Relaxed structures from a DFT study of As on N's site in Si2CN4 (Aea2)

They can include metastable forms and reference structures, such as a clean host or a free molecule. Learned potentials proposed many of the starting structures, and made any amorphous part.

A periodic cell (AsC12N47Si24, charge -1, atomic moments summing to 0.5 μB), relaxed in r2SCAN:
84
Lattice="10.9346 0 0 5.4673 -6.963 -7.2743 5.4673 6.963 -7.2743" pbc="T T T"
C 10.901 0.073 -14.463
C 16.457 -0.012 -14.337
N 14.322 1.112 -12.42
C 14.11 -0.053 -12.152
C 19.069 0.063 -11.866
N 18.913 1.256 -11.86
N 13.903 -1.204 -11.843
N 19.204 -1.137 -11.808
As 11.274 1.829 -11.565
Si 13.149 -4.173 -9.725
Si 7.683 -4.132 -9.698
Si 10.431 -2.794 -9.683
Si 15.868 -2.792 -9.719
Si 16.924 2.868 -9.7
Si 14.132 4.076 -9.715
Si 8.781 4.152 -9.691
N 16.166 -1.141 -9.509
C 16.366 0.047 -9.498
N 16.561 1.237 -9.434
Si 11.438 2.526 -9.422
N 10.773 -1.189 -9.313
N 11.642 -3.793 -8.961
N 17.122 -3.688 -8.968
N 8.918 -3.184 -8.964
N 14.358 -3.195 -8.983
N 7.51 3.219 -8.951
N 15.684 3.82 -8.961
C 10.95 -0.062 -8.935
N 12.996 3.091 -8.878
N 10.266 3.712 -8.905
N 11.119 1.07 -8.514
N 5.497 -5.692 -7.267
Si 5.969 -4.06 -7.296
Si 11.491 -4.142 -7.282
Si 8.732 -2.826 -7.297
Si 14.18 -2.754 -7.325
Si 7.654 2.83 -7.279
Si 15.878 4.216 -7.29
N 13.67 -1.132 -7.226
Si 13.203 2.835 -7.193
Si 10.417 4.133 -7.248
N 11.25 -5.801 -7.087
C 8.161 -0.005 -7.059
N 5.364 5.834 -7.073
N 8.375 -1.193 -7.039
C 13.683 0.058 -7.033
N 7.94 1.18 -7.027
N 10.738 5.772 -6.985
N 13.691 1.251 -6.808
N 7.529 -3.822 -6.583
N 15.699 -3.046 -6.592
N 12.983 -3.719 -6.526
N 10.237 -3.21 -6.527
N 6.149 3.233 -6.531
N 11.664 3.202 -6.489
N 8.903 3.745 -6.513
N 14.373 3.899 -6.505
Si 7.867 -4.44 -4.986
Si 4.954 -2.678 -4.867
N 4.784 -0.926 -4.902
Si 13.134 -4.06 -4.844
Si 10.35 -2.827 -4.846
Si 11.51 2.81 -4.832
Si 5.988 2.887 -4.847
Si 8.755 4.122 -4.847
Si 14.209 4.231 -4.823
C 5.205 0.183 -4.716
N 10.588 -1.17 -4.598
C 10.892 -0.001 -4.618
N 11.183 1.168 -4.58
N 5.621 1.302 -4.466
N 11.607 -3.727 -4.098
N 8.844 -3.283 -4.108
N 3.388 -3.089 -4.1
N 7.517 3.2 -4.109
N 13.027 3.189 -4.1
N 10.268 3.753 -4.104
N 4.811 3.916 -4.098
C 8.157 -0.049 -2.254
N 8.238 -1.255 -2.221
N 2.521 1.187 -2.164
N 8.075 1.156 -2.236
N 3.025 -1.171 -2.059
C 2.774 0.007 -2.146

A periodic cell (AsC12N47Si24, charge +1, atomic moments summing to 0.6 μB), relaxed in r2SCAN:
84
Lattice="10.9346 0 0 5.4673 -6.963 -7.2743 5.4673 6.963 -7.2743" pbc="T T T"
C 10.909 0.085 -14.357
C 16.426 0.005 -14.277
N 14.241 1.027 -12.413
C 13.99 -0.131 -12.134
C 19.206 0.106 -11.851
N 13.737 -1.267 -11.817
N 19.353 -1.089 -11.797
N 19.104 1.314 -11.838
As 11.349 2.257 -11.52
Si 13.116 -4.225 -9.716
Si 7.651 -4.099 -9.721
Si 10.416 -2.853 -9.728
Si 15.821 -2.803 -9.733
Si 16.903 2.843 -9.721
Si 14.111 4.05 -9.727
Si 8.727 4.21 -9.684
N 10.84 -1.226 -9.478
N 16.15 -1.166 -9.492
C 16.367 0.02 -9.506
N 16.585 1.206 -9.466
Si 11.355 2.528 -9.261
N 11.599 -3.848 -8.966
N 17.06 -3.745 -8.982
N 14.305 -3.193 -8.998
N 8.886 -3.135 -8.996
C 10.934 -0.118 -9.031
N 7.475 3.251 -8.974
N 15.653 3.785 -8.976
N 12.96 3.052 -8.897
N 10.207 3.741 -8.892
N 11.038 1.01 -8.57
Si 14.133 -2.738 -7.352
Si 5.966 -4.059 -7.31
Si 11.466 -4.147 -7.277
Si 8.732 -2.776 -7.33
Si 7.625 2.844 -7.305
Si 15.85 4.206 -7.316
Si 13.174 2.852 -7.189
Si 10.364 4.173 -7.222
N 16.293 5.853 -7.176
N 13.712 -1.111 -7.145
C 8.156 0.021 -7.083
N 7.944 1.205 -7.079
N 11.233 -5.788 -6.989
N 8.363 -1.167 -7.03
C 13.679 0.085 -6.993
N 5.527 -5.671 -6.922
N 10.689 5.794 -6.947
N 13.652 1.278 -6.784
N 7.532 -3.796 -6.624
N 15.678 -3.023 -6.621
N 6.111 3.219 -6.551
N 12.964 -3.711 -6.539
N 10.217 -3.194 -6.539
N 11.617 3.207 -6.516
N 8.851 3.762 -6.516
N 14.337 3.936 -6.53
Si 8.004 -4.434 -5.098
Si 13.117 -4.056 -4.863
Si 10.364 -2.803 -4.862
Si 4.837 -2.732 -4.934
Si 5.953 2.79 -4.891
Si 11.461 2.823 -4.85
Si 8.678 4.066 -4.842
Si 14.194 4.233 -4.838
N 5.558 1.142 -4.666
N 10.618 -1.168 -4.574
C 5.548 -0.057 -4.606
C 10.89 0.009 -4.611
N 11.16 1.182 -4.587
N 5.542 -1.274 -4.493
N 11.594 -3.756 -4.122
N 8.855 -3.301 -4.123
N 3.34 -2.996 -4.122
N 7.471 3.078 -4.121
N 12.963 3.256 -4.115
N 4.772 3.787 -4.127
N 10.207 3.752 -4.118
N 8.194 -1.295 -2.236
C 8.128 -0.089 -2.235
C 2.771 0.054 -2.154
N 8.059 1.117 -2.178
N 2.524 1.232 -2.184
N 3.028 -1.122 -2.057

A periodic cell (AsC12N47Si24, charge -4), relaxed in r2SCAN:
84
Lattice="10.9346 0 0 5.4673 -6.963 -7.2743 5.4673 6.963 -7.2743" pbc="T T T"
C 16.343 0.013 -14.329
N 13.85 -1.175 -11.903
C 13.716 0.029 -11.903
C 19.105 0.003 -11.857
N 19.227 -1.199 -11.847
N 13.607 1.236 -11.839
N 18.961 1.2 -11.788
N 16.061 -1.149 -9.762
Si 13.147 -4.104 -9.665
Si 10.375 -2.814 -9.688
Si 15.818 -2.821 -9.733
Si 16.947 2.767 -9.707
Si 11.425 2.879 -9.671
Si 14.207 4.134 -9.698
Si 7.61 -4.241 -9.641
C 16.365 -0.007 -9.565
Si 8.63 4.294 -9.628
C 10.882 0.035 -9.46
N 10.716 -1.162 -9.444
N 16.684 1.134 -9.356
N 11.031 1.233 -9.428
N 8.885 -3.232 -8.953
N 7.526 3.093 -8.955
N 15.651 3.604 -8.96
N 11.622 -3.75 -8.938
N 17.096 -3.567 -8.924
N 14.316 -3.098 -8.906
N 12.953 3.2 -8.942
N 10.207 3.863 -8.94
N 6.086 5.328 -7.601
Si 11.502 -4.15 -7.265
Si 5.921 -4.057 -7.272
Si 8.742 -2.881 -7.281
Si 7.648 2.767 -7.274
Si 15.965 4.068 -7.315
Si 10.348 4.183 -7.261
Si 14.101 -2.607 -7.198
Si 13.129 2.791 -7.231
N 11.256 -5.812 -7.103
N 8.486 -1.219 -7.049
C 8.291 -0.032 -7.048
N 8.104 1.156 -7
As 5.206 -6.163 -6.89
N 13.578 -1.094 -6.868
N 13.353 1.208 -6.859
N 10.504 5.838 -6.94
N 13.007 -3.821 -6.511
N 7.469 -3.707 -6.494
N 10.211 -3.316 -6.518
N 15.672 -2.992 -6.496
C 12.994 0.011 -6.453
N 6.117 2.975 -6.49
N 11.633 3.358 -6.517
N 8.847 3.744 -6.517
N 14.395 3.823 -6.53
C 11.733 -0.073 -5.364
N 11.292 -1.271 -5.061
Si 10.519 -2.702 -4.904
N 11.226 1.042 -4.878
Si 11.495 2.68 -4.91
Si 8.732 4.118 -4.851
Si 7.688 -4.085 -4.838
Si 13.14 -4.119 -4.823
Si 4.9 -2.773 -4.809
Si 5.974 2.8 -4.802
Si 14.168 4.126 -4.842
N 5.346 -1.172 -4.462
C 5.446 0.025 -4.441
N 5.587 1.22 -4.344
N 6.152 -3.751 -4.078
N 11.6 -3.826 -4.094
N 8.915 -3.064 -4.128
N 12.977 3.139 -4.07
N 7.484 3.217 -4.071
N 10.211 3.638 -4.104
N 4.777 3.827 -4.1
N 3.392 -3.128 -4.045
C 8.265 0.022 -2.174
N 8.03 1.205 -2.217
N 8.47 -1.169 -2.094
N 2.776 -1.103 -2.057
N 2.313 1.165 -1.886
C 2.087 -0.087 -1.572
C 0.903 -0.402 -0.543

A periodic cell (AsC12N47Si24, charge +2), relaxed in HSE06:
84
Lattice="10.9346 0 0 5.4673 -6.963 -7.2743 5.4673 6.963 -7.2743" pbc="T T T"
C 16.417 0.019 -14.334
C 11.262 -0.392 -14.057
As 11.096 1.118 -12.899
N 12.978 1.145 -12.276
C 13.516 0.021 -12.062
N 19.211 -1.216 -11.92
N 13.921 -1.063 -11.883
C 19.087 -0.024 -11.928
N 19.007 1.174 -11.911
Si 7.693 -4.177 -9.671
Si 13.138 -4.159 -9.714
Si 15.876 -2.873 -9.68
Si 10.415 -2.797 -9.718
Si 16.957 2.723 -9.739
Si 11.422 2.854 -9.723
Si 8.692 4.146 -9.709
Si 14.197 4.11 -9.704
N 11.085 1.208 -9.594
C 16.486 -0.097 -9.467
C 10.938 0.017 -9.525
N 16.663 1.085 -9.515
N 16.314 -1.28 -9.373
N 10.808 -1.171 -9.447
N 11.622 -3.792 -8.975
N 14.355 -3.205 -8.953
N 8.892 -3.14 -8.975
N 7.495 3.165 -8.951
N 12.927 3.212 -8.97
N 15.674 3.598 -8.977
N 10.21 3.795 -8.958
N 17.071 -3.888 -8.915
Si 11.465 -4.147 -7.295
Si 14.145 -2.779 -7.303
Si 8.81 -2.709 -7.32
Si 7.708 2.844 -7.277
Si 13.082 2.814 -7.299
Si 15.827 3.877 -7.326
Si 10.407 4.184 -7.289
Si 6.026 -3.937 -7.217
N 16.354 5.586 -7.24
N 13.672 -1.186 -7.068
N 8.495 -1.087 -7.069
C 13.582 0.007 -7.1
N 13.489 1.201 -7.089
N 10.854 5.787 -7.065
N 11.039 -5.75 -6.992
C 8.341 0.096 -7.04
N 8.204 1.282 -6.952
N 12.993 -3.815 -6.553
N 7.54 -3.578 -6.535
N 10.279 -3.144 -6.541
N 15.682 -3.026 -6.536
N 6.168 3.117 -6.521
N 11.591 3.178 -6.524
N 14.336 3.752 -6.532
N 8.866 3.903 -6.533
Si 13.138 -4.164 -4.879
Si 7.657 -3.999 -4.897
Si 10.441 -2.827 -4.861
Si 11.466 2.786 -4.85
Si 4.871 -2.697 -4.844
Si 6.009 2.849 -4.829
Si 14.17 4.125 -4.844
Si 8.774 4.151 -4.848
C 10.922 -0.023 -4.589
N 11.087 1.164 -4.594
N 10.75 -1.21 -4.526
N 5.234 -1.109 -4.503
C 5.457 0.069 -4.526
N 5.682 1.24 -4.488
N 6.126 -3.712 -4.151
N 11.629 -3.827 -4.123
N 8.931 -3.27 -4.094
N 3.397 -3.177 -4.112
N 12.977 3.137 -4.08
N 7.512 3.279 -4.1
N 4.781 3.835 -4.129
N 10.259 3.78 -4.094
C 8.262 -0.019 -2.252
N 8.047 1.161 -2.266
N 2.812 -1.202 -2.18
N 8.495 -1.199 -2.192
C 2.734 -0.008 -2.164
N 2.649 1.187 -2.076

A periodic cell (AsC12N47Si24, charge +1, net moment 1 μB), relaxed in HSE06:
84
Lattice="10.9346 0 0 5.4673 -6.963 -7.2743 5.4673 6.963 -7.2743" pbc="T T T"
C 16.416 0.021 -14.344
As 10.753 1.142 -13.191
N 19.238 -1.213 -11.956
N 13.393 1.225 -11.967
C 19.047 -0.032 -11.904
C 13.701 0.061 -11.908
N 13.964 -1.104 -11.828
N 18.888 1.155 -11.828
Si 7.702 -4.172 -9.682
Si 13.145 -4.155 -9.712
Si 15.882 -2.877 -9.691
Si 10.421 -2.786 -9.713
Si 16.955 2.715 -9.743
Si 11.428 2.864 -9.738
Si 8.692 4.138 -9.709
Si 14.2 4.125 -9.712
N 11.061 1.224 -9.576
N 10.793 -1.157 -9.454
C 16.49 -0.102 -9.469
C 10.926 0.033 -9.531
N 16.694 1.074 -9.511
N 16.302 -1.281 -9.372
N 11.634 -3.771 -8.967
N 8.903 -3.152 -8.967
N 12.929 3.225 -8.972
N 15.658 3.553 -8.985
N 10.21 3.799 -8.959
N 17.092 -3.867 -8.93
N 14.372 -3.222 -8.944
N 7.492 3.16 -8.948
N 16.347 5.547 -7.356
Si 11.476 -4.14 -7.291
Si 8.796 -2.752 -7.301
Si 14.162 -2.781 -7.298
Si 7.714 2.831 -7.272
Si 13.087 2.818 -7.308
Si 15.844 3.862 -7.34
Si 10.4 4.181 -7.289
Si 6.023 -3.961 -7.23
N 13.647 -1.194 -7.098
N 8.463 -1.125 -7.055
C 13.565 0.001 -7.119
N 13.472 1.195 -7.097
N 10.841 5.791 -7.067
N 11.059 -5.75 -7.021
C 8.314 0.06 -7.042
N 8.178 1.248 -6.974
C 5.486 6.632 -6.965
N 13.009 -3.823 -6.541
N 7.546 -3.657 -6.531
N 10.285 -3.147 -6.534
N 15.71 -2.979 -6.538
N 6.174 3.098 -6.517
N 11.603 3.193 -6.528
N 14.353 3.731 -6.537
N 8.875 3.875 -6.528
Si 13.126 -4.17 -4.863
Si 7.674 -4.062 -4.867
Si 10.428 -2.806 -4.854
Si 11.472 2.805 -4.855
Si 14.19 4.122 -4.856
Si 4.89 -2.704 -4.834
Si 6.023 2.846 -4.822
Si 8.765 4.197 -4.84
C 10.965 -0.01 -4.608
N 11.115 1.178 -4.611
N 10.818 -1.198 -4.549
N 5.158 -1.094 -4.469
C 5.426 0.072 -4.506
N 5.685 1.238 -4.481
N 11.618 -3.81 -4.119
N 6.148 -3.677 -4.135
N 3.407 -3.203 -4.109
N 8.904 -3.156 -4.113
N 12.988 3.152 -4.088
N 7.526 3.255 -4.098
N 4.791 3.832 -4.124
N 10.26 3.767 -4.096
N 2.798 -1.209 -2.194
C 2.728 -0.014 -2.187
C 8.267 -0.015 -2.209
N 8.025 1.16 -2.239
N 8.525 -1.187 -2.125
N 2.652 1.183 -2.119

A periodic cell (AsC12N47Si24), relaxed in HSE06:
84
Lattice="10.9346 0 0 5.4673 -6.963 -7.2743 5.4673 6.963 -7.2743" pbc="T T T"
C 16.39 0.031 -14.341
N 19.356 -1.175 -11.907
N 13.84 -1.146 -11.885
C 13.672 0.042 -11.883
C 19.045 -0.017 -11.863
N 18.73 1.137 -11.781
N 13.51 1.23 -11.828
Si 13.159 -4.151 -9.699
Si 7.691 -4.139 -9.706
Si 10.435 -2.798 -9.717
Si 15.874 -2.822 -9.702
Si 16.957 2.774 -9.731
Si 11.456 2.86 -9.717
Si 8.711 4.139 -9.706
Si 14.218 4.147 -9.697
N 10.76 -1.155 -9.484
C 10.936 0.031 -9.518
C 16.427 -0.029 -9.478
N 16.684 1.137 -9.486
N 11.11 1.218 -9.5
N 16.172 -1.195 -9.414
N 17.124 -3.744 -8.954
N 8.925 -3.187 -8.965
N 12.96 3.23 -8.954
N 15.691 3.629 -8.957
N 11.653 -3.751 -8.95
N 14.377 -3.203 -8.939
N 7.507 3.172 -8.94
N 10.228 3.803 -8.95
Si 11.481 -4.122 -7.279
Si 5.979 -4.038 -7.265
Si 8.751 -2.823 -7.291
Si 14.183 -2.764 -7.283
Si 7.731 2.76 -7.281
Si 13.13 2.848 -7.288
Si 15.935 3.885 -7.296
Si 10.395 4.177 -7.279
N 13.642 -1.171 -7.115
C 8.31 -0.013 -7.095
C 13.581 0.025 -7.103
N 8.314 1.186 -7.106
N 5.701 5.446 -7.13
N 11.073 -5.743 -7.042
N 8.319 -1.209 -7.037
N 13.504 1.221 -7.046
N 10.766 5.806 -7.042
C 5.516 6.601 -7.006
As 15.72 -5.798 -6.522
N 7.529 -3.781 -6.539
N 13.003 -3.786 -6.521
N 10.265 -3.148 -6.532
N 15.736 -2.943 -6.539
N 6.178 2.909 -6.518
N 11.631 3.226 -6.527
N 8.878 3.814 -6.528
N 14.403 3.765 -6.535
Si 7.669 -4.11 -4.854
Si 10.406 -2.778 -4.856
Si 11.48 2.853 -4.854
Si 14.236 4.149 -4.861
Si 8.74 4.184 -4.854
Si 13.113 -4.169 -4.849
Si 4.91 -2.761 -4.832
Si 6.04 2.765 -4.808
N 10.768 -1.146 -4.62
C 10.943 0.039 -4.633
N 11.117 1.225 -4.598
N 5.134 -1.14 -4.435
C 5.434 0.017 -4.438
N 5.722 1.177 -4.364
N 6.168 -3.697 -4.105
N 11.618 -3.744 -4.104
N 3.421 -3.242 -4.097
N 8.89 -3.131 -4.11
N 7.543 3.204 -4.096
N 13.004 3.199 -4.109
N 4.818 3.786 -4.123
N 10.258 3.816 -4.108
N 2.838 -1.196 -2.223
C 2.702 -0.005 -2.222
C 8.267 -0.001 -2.179
N 2.557 1.186 -2.174
N 8.004 1.166 -2.22
N 8.53 -1.172 -2.098

A periodic cell (AsC12N47Si24, charge -1, net moment 1 μB), relaxed in HSE06:
84
Lattice="10.9346 0 0 5.4673 -6.963 -7.2743 5.4673 6.963 -7.2743" pbc="T T T"
C 16.377 0.033 -14.332
N 19.36 -1.168 -11.865
N 13.844 -1.147 -11.853
C 13.669 0.04 -11.864
C 19.052 -0.01 -11.853
N 18.715 1.139 -11.778
N 13.517 1.228 -11.8
Si 7.678 -4.138 -9.7
Si 13.143 -4.147 -9.692
Si 10.413 -2.799 -9.707
Si 15.876 -2.836 -9.685
Si 16.932 2.787 -9.717
Si 11.446 2.86 -9.706
Si 8.695 4.139 -9.699
Si 14.207 4.144 -9.691
N 10.75 -1.156 -9.474
C 10.924 0.031 -9.506
C 16.414 -0.029 -9.48
N 16.634 1.145 -9.491
N 11.097 1.217 -9.479
N 16.195 -1.204 -9.416
N 8.906 -3.176 -8.953
N 17.116 -3.762 -8.945
N 11.637 -3.744 -8.94
N 14.364 -3.2 -8.936
N 7.497 3.161 -8.941
N 12.946 3.231 -8.943
N 15.668 3.64 -8.948
N 10.214 3.797 -8.94
Si 11.464 -4.115 -7.27
Si 8.721 -2.819 -7.28
Si 14.179 -2.773 -7.275
Si 7.693 2.784 -7.268
Si 13.141 2.862 -7.275
Si 15.957 4.013 -7.288
Si 10.383 4.173 -7.271
N 5.882 5.436 -7.263
Si 5.939 -4.12 -7.241
C 5.988 6.661 -7.235
N 13.639 -1.168 -7.115
C 8.284 0.001 -7.075
C 13.584 0.03 -7.093
N 8.269 1.2 -7.076
N 11.061 -5.742 -7.034
N 8.315 -1.196 -7.023
N 13.511 1.227 -7.029
N 10.755 5.807 -7.033
As 15.774 -5.964 -6.568
N 7.509 -3.772 -6.53
N 12.98 -3.776 -6.513
N 10.243 -3.15 -6.524
N 15.72 -2.955 -6.536
N 6.146 2.928 -6.512
N 11.626 3.229 -6.521
N 8.871 3.811 -6.514
N 14.39 3.799 -6.532
Si 7.644 -4.121 -4.855
Si 14.23 4.161 -4.86
Si 13.101 -4.171 -4.843
Si 4.895 -2.779 -4.837
Si 10.383 -2.782 -4.847
Si 6.019 2.767 -4.815
Si 11.475 2.856 -4.847
Si 8.729 4.183 -4.84
N 10.748 -1.146 -4.616
C 10.933 0.037 -4.629
N 11.117 1.222 -4.599
N 5.135 -1.153 -4.434
C 5.422 0.007 -4.444
N 5.701 1.171 -4.377
N 6.153 -3.698 -4.09
N 11.603 -3.736 -4.098
N 3.408 -3.247 -4.089
N 8.868 -3.141 -4.105
N 7.523 3.207 -4.089
N 12.991 3.216 -4.105
N 4.801 3.775 -4.106
N 10.246 3.803 -4.096
N 2.841 -1.193 -2.229
C 2.712 -0.001 -2.232
C 8.242 0.001 -2.176
N 2.619 1.196 -2.233
N 7.977 1.169 -2.219
N 8.487 -1.172 -2.11

A periodic cell (AsC12N47Si24, charge -2), relaxed in HSE06:
84
Lattice="10.9346 0 0 5.4673 -6.963 -7.2743 5.4673 6.963 -7.2743" pbc="T T T"
C 16.396 0.031 -14.277
N 13.735 -1.187 -11.894
C 13.627 0.01 -11.894
C 19.145 0.037 -11.879
N 19 1.228 -11.859
N 19.269 -1.16 -11.837
N 13.537 1.206 -11.827
Si 13.129 -4.198 -9.684
Si 10.403 -2.81 -9.687
Si 15.818 -2.771 -9.697
Si 16.988 2.748 -9.714
Si 11.406 2.868 -9.677
Si 14.217 4.087 -9.688
Si 7.64 -4.214 -9.638
Si 8.643 4.329 -9.63
N 15.825 -1.091 -9.485
C 16.342 -0.011 -9.532
N 16.851 1.07 -9.542
N 10.765 -1.163 -9.426
C 10.904 0.03 -9.444
N 11.045 1.223 -9.403
N 7.548 3.117 -8.962
N 15.644 3.495 -8.954
N 11.632 -3.769 -8.933
N 17.129 -3.515 -8.945
N 14.345 -3.251 -8.927
N 8.915 -3.217 -8.942
N 12.928 3.228 -8.934
N 10.213 3.863 -8.933
N 6.076 5.335 -7.719
Si 16.001 4.072 -7.354
Si 5.979 -4.102 -7.313
Si 11.472 -4.118 -7.254
Si 8.732 -2.822 -7.283
Si 14.191 -2.792 -7.27
Si 7.692 2.806 -7.28
Si 13.17 2.885 -7.262
Si 10.394 4.185 -7.261
N 8.381 -1.181 -7.078
N 13.74 -1.152 -7.11
C 8.27 0.01 -7.066
C 13.649 0.045 -7.086
N 11.115 -5.748 -6.991
N 8.176 1.203 -6.999
N 13.547 1.242 -7.026
As 16.148 -6.181 -6.941
N 10.755 5.81 -6.942
N 7.5 -3.715 -6.506
N 12.975 -3.74 -6.498
N 10.248 -3.16 -6.512
N 15.7 -3.072 -6.506
N 6.161 3.025 -6.497
N 11.647 3.237 -6.508
N 8.888 3.791 -6.51
N 14.422 3.859 -6.538
Si 7.631 -4.136 -4.856
Si 13.161 -4.093 -4.82
Si 4.911 -2.774 -4.823
Si 10.39 -2.806 -4.835
Si 5.992 2.795 -4.816
Si 11.487 2.848 -4.833
Si 8.711 4.153 -4.844
Si 14.216 4.173 -4.841
N 5.388 -1.168 -4.557
N 10.748 -1.165 -4.595
C 10.921 0.023 -4.62
N 11.075 1.213 -4.619
C 5.456 0.024 -4.503
N 5.548 1.217 -4.408
N 6.125 -3.766 -4.081
N 11.62 -3.771 -4.099
N 8.868 -3.171 -4.102
N 3.394 -3.081 -4.059
N 7.52 3.156 -4.083
N 13.011 3.161 -4.09
N 4.808 3.836 -4.101
N 10.24 3.814 -4.103
C 8.259 -0.05 -2.166
N 7.922 1.101 -2.218
N 8.571 -1.21 -2.1
N 2.804 -1.064 -2.082
N 2.281 1.189 -1.907
C 2.093 -0.067 -1.61
C 0.902 -0.4 -0.619

A periodic cell (AsC12N47Si24, charge -3, net moment 1 μB), relaxed in HSE06:
84
Lattice="10.9346 0 0 5.4673 -6.963 -7.2743 5.4673 6.963 -7.2743" pbc="T T T"
C 16.392 0.024 -14.287
N 13.752 -1.185 -11.889
C 13.632 0.01 -11.909
C 19.143 0.034 -11.878
N 18.975 1.222 -11.854
N 19.28 -1.161 -11.831
N 13.542 1.206 -11.848
Si 13.128 -4.19 -9.69
Si 10.402 -2.815 -9.695
Si 15.823 -2.764 -9.699
Si 16.981 2.773 -9.711
Si 11.412 2.869 -9.674
Si 14.223 4.09 -9.688
Si 7.637 -4.24 -9.631
N 16.808 1.094 -9.551
Si 8.632 4.355 -9.628
N 15.806 -1.078 -9.508
C 10.924 0.024 -9.464
C 16.314 0.007 -9.547
N 10.781 -1.169 -9.448
N 11.072 1.216 -9.417
N 8.913 -3.202 -8.956
N 7.549 3.112 -8.969
N 11.631 -3.77 -8.933
N 17.14 -3.479 -8.941
N 14.341 -3.241 -8.935
N 12.938 3.223 -8.933
N 15.656 3.538 -8.948
N 10.213 3.853 -8.938
N 6.158 5.329 -7.498
Si 5.97 -4.129 -7.324
Si 11.47 -4.123 -7.257
Si 8.73 -2.823 -7.296
Si 14.194 -2.797 -7.272
Si 7.671 2.81 -7.286
Si 13.173 2.892 -7.257
Si 16.041 4.106 -7.322
Si 10.382 4.175 -7.268
N 8.413 -1.174 -7.081
N 13.73 -1.155 -7.11
C 8.302 0.019 -7.08
C 13.64 0.042 -7.088
As 16.124 -6.176 -6.977
N 11.12 -5.757 -6.998
N 8.213 1.211 -7.027
N 13.537 1.239 -7.029
N 10.751 5.803 -6.952
N 7.494 -3.701 -6.51
N 12.975 -3.746 -6.5
N 10.244 -3.168 -6.515
N 15.702 -3.061 -6.509
N 6.128 2.92 -6.507
N 11.643 3.236 -6.51
N 8.882 3.779 -6.509
N 14.423 3.857 -6.538
Si 7.626 -4.138 -4.869
Si 8.707 4.152 -4.851
Si 13.162 -4.093 -4.819
Si 4.914 -2.784 -4.825
Si 10.387 -2.806 -4.838
Si 5.986 2.773 -4.821
Si 11.489 2.855 -4.83
Si 14.215 4.168 -4.848
N 5.384 -1.176 -4.55
N 10.74 -1.162 -4.615
C 10.917 0.026 -4.63
N 11.07 1.216 -4.633
C 5.457 0.014 -4.473
N 5.561 1.204 -4.352
N 6.133 -3.764 -4.075
N 11.62 -3.763 -4.104
N 8.866 -3.175 -4.105
N 3.401 -3.093 -4.062
N 7.512 3.16 -4.089
N 13.011 3.165 -4.092
N 4.806 3.823 -4.106
N 10.235 3.816 -4.104
C 8.251 -0.042 -2.182
N 7.927 1.112 -2.232
N 8.537 -1.207 -2.125
N 2.786 -1.064 -2.08
N 2.28 1.198 -1.869
C 2.032 -0.081 -1.544
C 0.959 -0.387 -0.595

A periodic cell (AsC12N47Si24, charge -4), relaxed in HSE06:
84
Lattice="10.9346 0 0 5.4673 -6.963 -7.2743 5.4673 6.963 -7.2743" pbc="T T T"
C 16.375 0.021 -14.319
N 13.822 -1.145 -11.853
C 13.67 0.044 -11.912
C 19.103 0.021 -11.863
N 13.564 1.239 -11.864
N 19.281 -1.167 -11.801
N 18.879 1.201 -11.847
Si 13.128 -4.131 -9.694
Si 10.375 -2.834 -9.703
Si 15.844 -2.761 -9.69
Si 11.437 2.849 -9.677
Si 16.93 2.859 -9.716
Si 14.202 4.144 -9.691
Si 7.62 -4.306 -9.618
N 16.516 1.224 -9.606
Si 8.627 4.327 -9.621
N 10.754 -1.185 -9.475
N 15.972 -1.093 -9.454
C 10.952 -0.001 -9.498
C 16.261 0.063 -9.549
N 11.162 1.181 -9.453
N 8.89 -3.209 -8.968
N 7.516 3.077 -8.978
N 11.623 -3.759 -8.934
N 17.118 -3.536 -8.937
N 14.328 -3.165 -8.942
N 12.958 3.22 -8.929
N 15.671 3.723 -8.948
N 10.207 3.777 -8.94
Si 5.964 -4.181 -7.315
Si 11.457 -4.123 -7.261
Si 8.714 -2.808 -7.316
Si 14.193 -2.787 -7.263
Si 7.62 2.846 -7.28
Si 16.069 4.146 -7.267
Si 10.361 4.164 -7.288
Si 13.173 2.912 -7.247
N 6.31 5.267 -7.216
N 8.425 -1.151 -7.119
N 13.735 -1.141 -7.071
C 8.301 0.044 -7.105
C 13.643 0.057 -7.058
N 11.106 -5.758 -7.011
N 8.206 1.233 -7.045
N 13.536 1.255 -7.009
N 10.747 5.799 -7.003
As 5.239 -6.228 -6.894
N 7.483 -3.669 -6.514
N 12.965 -3.744 -6.506
N 10.231 -3.161 -6.527
N 15.694 -3.083 -6.512
N 6.064 2.818 -6.514
N 11.637 3.254 -6.51
N 8.879 3.765 -6.5
N 14.414 3.879 -6.531
Si 7.622 -4.118 -4.882
Si 10.37 -2.781 -4.855
Si 8.7 4.184 -4.857
Si 13.142 -4.097 -4.82
Si 4.903 -2.801 -4.831
Si 5.982 2.753 -4.82
Si 11.477 2.875 -4.829
Si 14.2 4.156 -4.84
N 5.324 -1.171 -4.591
N 10.702 -1.132 -4.645
C 10.881 0.054 -4.65
N 11.027 1.243 -4.65
C 5.468 0.005 -4.45
N 5.649 1.181 -4.268
N 6.143 -3.741 -4.067
N 11.613 -3.71 -4.113
N 8.86 -3.152 -4.105
N 3.405 -3.136 -4.062
N 7.497 3.207 -4.093
N 12.998 3.154 -4.091
N 4.785 3.783 -4.106
N 10.228 3.838 -4.099
N 8.371 -1.175 -2.176
C 8.212 0.013 -2.199
N 8.008 1.193 -2.218
N 2.822 -1.118 -2.01
N 2.277 1.163 -1.833
C 2.022 -0.137 -1.438
C 1.059 -0.431 -0.483
